Relaxed structures: Mn5ZnGa2

Films of Mn5ZnGa2 with (100) faces were cut to different thicknesses. Each has the bulk's composition, and bare surfaces. Indices refer to the conventional cell of the ordered crystal (I4/mmm). On the tetragonal axes of the simpler crystal in which Mn and Zn aren't told apart, (100) is of the type {110}. The in-plane lattice was held at the bulk's, and all atoms relaxed.

Mn5ZnGa2 (I4/mmm), spin-polarized, relaxed in r2SCAN (doubtful):
{"group": "I4/mmm", "cell": {"a": 3.865, "c": 15.169}, "sites": [["Ga", "4e", 0, 0, 0.2498], ["Mn", "2a", 0, 0, 0], ["Mn", "8g", 0, 0.5, 0.1276], ["Zn", "2b", 0, 0, 0.5]]}

The (100) surface of Mn5ZnGa2 (I4/mmm), 3.8 Å film, spin-polarized, relaxed in PBEsol (doubtful):
16
Lattice="13.984 0 0 0 3.751 0 0 0 14.8755" pbc="T T F"
Zn 0 1.875 5.902
Mn 1.869 0 6.308
Mn 12.115 0 6.308
Ga 3.661 1.875 6.403
Ga 10.323 1.875 6.403
Mn 5.473 0 6.769
Mn 8.511 0 6.769
Mn 6.992 1.875 7.274
Mn 0 0 7.602
Mn 1.519 1.875 8.107
Mn 12.465 1.875 8.107
Ga 3.331 0 8.473
Ga 10.653 0 8.473
Mn 5.123 1.875 8.567
Mn 8.861 1.875 8.567
Zn 6.992 0 8.974

The (100) surface of Mn5ZnGa2 (I4/mmm), 5.6 Å film, spin-polarized, relaxed in PBEsol (doubtful):
24
Lattice="13.984 0 0 0 3.751 0 0 0 16.751" pbc="T T F"
Ga 3.6 1.875 6.278
Ga 10.384 1.875 6.278
Mn 5.404 0 6.414
Mn 8.581 0 6.414
Mn 1.837 0 6.721
Mn 12.147 0 6.721
Zn 0 1.875 6.733
Mn 6.992 1.875 6.651
Mn 0 0 8.375
Ga 3.707 0 8.375
Zn 6.992 0 8.375
Ga 10.278 0 8.375
Mn 2.006 1.875 8.375
Mn 5.32 1.875 8.375
Mn 8.664 1.875 8.375
Mn 11.978 1.875 8.375
Mn 1.837 0 10.03
Mn 12.147 0 10.03
Zn 0 1.875 10.018
Mn 6.992 1.875 10.1
Mn 5.404 0 10.337
Mn 8.581 0 10.337
Ga 3.6 1.875 10.473
Ga 10.384 1.875 10.473

The (100) surface of Mn5ZnGa2 (I4/mmm), 5.6 Å film, spin-polarized, relaxed in r2SCAN (doubtful):
24
Lattice="15.1717 0 0 0 3.8646 0 0 0 16.751" pbc="T T F"
Ga 3.792 1.932 6.264
Ga 11.379 1.932 6.264
Mn 1.934 0 6.367
Mn 5.532 0 6.411
Mn 9.64 0 6.411
Mn 13.238 0 6.367
Mn 7.586 1.932 6.494
Zn 0 1.932 6.685
Mn 0 0 8.375
Ga 3.768 0 8.375
Zn 7.586 0 8.375
Ga 11.404 0 8.375
Mn 2.016 1.932 8.375
Mn 5.612 1.932 8.375
Mn 9.56 1.932 8.375
Mn 13.156 1.932 8.375
Zn 0 1.932 10.066
Mn 5.532 0 10.34
Mn 9.64 0 10.34
Mn 7.586 1.932 10.257
Mn 1.934 0 10.384
Mn 13.238 0 10.384
Ga 3.792 1.932 10.487
Ga 11.379 1.932 10.487

The (100) surface of Mn5ZnGa2 (I4/mmm), 7.5 Å film, spin-polarized, relaxed in PBEsol (doubtful):
32
Lattice="13.984 0 0 0 3.751 0 0 0 18.6265" pbc="T T F"
Ga 3.735 1.875 6.303
Ga 10.249 1.875 6.303
Mn 1.884 0 6.494
Mn 12.1 0 6.494
Zn 0 1.875 6.487
Mn 5.57 0 6.62
Mn 8.414 0 6.62
Mn 6.992 1.875 7.117
Mn 0 0 8.145
Mn 1.916 1.875 8.213
Mn 12.068 1.875 8.213
Ga 3.615 0 8.312
Ga 10.369 0 8.312
Mn 5.27 1.875 8.573
Mn 8.714 1.875 8.573
Zn 6.992 0 8.801
Zn 0 1.875 9.825
Mn 1.722 0 10.053
Mn 12.262 0 10.053
Ga 3.377 1.875 10.315
Ga 10.607 1.875 10.315
Mn 5.076 0 10.413
Mn 8.908 0 10.413
Mn 6.992 1.875 10.482
Mn 0 0 11.509
Mn 1.422 1.875 12.007
Mn 12.563 1.875 12.007
Zn 6.992 0 12.139
Mn 5.108 1.875 12.133
Mn 8.876 1.875 12.133
Ga 3.257 0 12.323
Ga 10.727 0 12.323

The (100) surface of Mn5ZnGa2 (I4/mmm), 7.5 Å film, spin-polarized, relaxed in r2SCAN (doubtful):
32
Lattice="15.1717 0 0 0 3.8646 0 0 0 18.6265" pbc="T T F"
Ga 3.737 1.932 6.303
Ga 11.435 1.932 6.303
Mn 1.876 0 6.396
Mn 5.52 0 6.354
Mn 9.652 0 6.354
Mn 13.295 0 6.396
Mn 7.586 1.932 6.418
Zn 0 1.932 6.673
Ga 3.755 0 8.314
Zn 7.586 0 8.265
Ga 11.417 0 8.314
Mn 5.633 1.932 8.296
Mn 9.539 1.932 8.296
Mn 0 0 8.387
Mn 1.946 1.932 8.399
Mn 13.226 1.932 8.399
Mn 5.64 0 10.227
Mn 9.531 0 10.227
Mn 7.586 1.932 10.239
Mn 1.953 0 10.33
Mn 13.219 0 10.33
Ga 3.831 1.932 10.312
Ga 11.341 1.932 10.312
Zn 0 1.932 10.362
Zn 7.586 0 11.954
Mn 0 0 12.208
Mn 5.71 1.932 12.231
Mn 9.462 1.932 12.231
Ga 3.849 0 12.323
Ga 11.323 0 12.323
Mn 2.066 1.932 12.272
Mn 13.106 1.932 12.272

The (100) surface of Mn5ZnGa2 (I4/mmm), 9.4 Å film, spin-polarized, relaxed in PBEsol (doubtful):
40
Lattice="13.984 0 0 0 3.751 0 0 0 20.502" pbc="T T F"
Ga 3.558 1.875 6.301
Ga 10.426 1.875 6.301
Mn 5.354 0 6.531
Mn 8.63 0 6.531
Zn 0 1.875 6.493
Mn 1.77 0 6.561
Mn 12.214 0 6.561
Mn 6.992 1.875 6.745
Ga 3.516 0 8.342
Ga 10.468 0 8.342
Mn 0 0 8.386
Mn 1.742 1.875 8.352
Mn 5.264 1.875 8.398
Mn 8.72 1.875 8.398
Mn 12.242 1.875 8.352
Zn 6.992 0 8.483
Mn 1.711 0 10.251
Mn 5.224 0 10.251
Mn 8.76 0 10.251
Mn 12.273 0 10.251
Zn 0 1.875 10.251
Ga 3.464 1.875 10.251
Mn 6.992 1.875 10.251
Ga 10.52 1.875 10.251
Zn 6.992 0 12.019
Mn 0 0 12.116
Mn 1.742 1.875 12.15
Mn 5.264 1.875 12.104
Mn 8.72 1.875 12.104
Mn 12.242 1.875 12.15
Ga 3.516 0 12.16
Ga 10.468 0 12.16
Mn 6.992 1.875 13.757
Mn 1.77 0 13.941
Mn 12.214 0 13.941
Mn 5.354 0 13.971
Mn 8.63 0 13.971
Zn 0 1.875 14.009
Ga 3.558 1.875 14.201
Ga 10.426 1.875 14.201

The (100) surface of Mn5ZnGa2 (I4/mmm), 9.4 Å film, spin-polarized, relaxed in r2SCAN (doubtful):
40
Lattice="15.1717 0 0 0 3.8646 0 0 0 20.502" pbc="T T F"
Ga 3.801 1.932 6.231
Ga 11.371 1.932 6.231
Mn 1.952 0 6.342
Mn 13.22 0 6.342
Mn 5.538 0 6.353
Mn 9.634 0 6.353
Mn 7.586 1.932 6.407
Zn 0 1.932 6.601
Mn 0 0 8.306
Ga 3.799 0 8.304
Zn 7.586 0 8.264
Ga 11.373 0 8.304
Mn 1.991 1.932 8.321
Mn 5.657 1.932 8.323
Mn 9.515 1.932 8.323
Mn 13.18 1.932 8.321
Mn 1.926 0 10.251
Mn 5.686 0 10.251
Mn 9.486 0 10.251
Mn 13.246 0 10.251
Zn 0 1.932 10.251
Ga 3.831 1.932 10.251
Mn 7.586 1.932 10.251
Ga 11.341 1.932 10.251
Mn 0 0 12.196
Ga 3.799 0 12.198
Zn 7.586 0 12.238
Ga 11.373 0 12.198
Mn 1.991 1.932 12.181
Mn 5.657 1.932 12.179
Mn 9.515 1.932 12.179
Mn 13.18 1.932 12.181
Zn 0 1.932 13.901
Mn 5.538 0 14.149
Mn 9.634 0 14.149
Mn 7.586 1.932 14.095
Mn 1.952 0 14.16
Mn 13.22 0 14.16
Ga 3.801 1.932 14.271
Ga 11.371 1.932 14.271
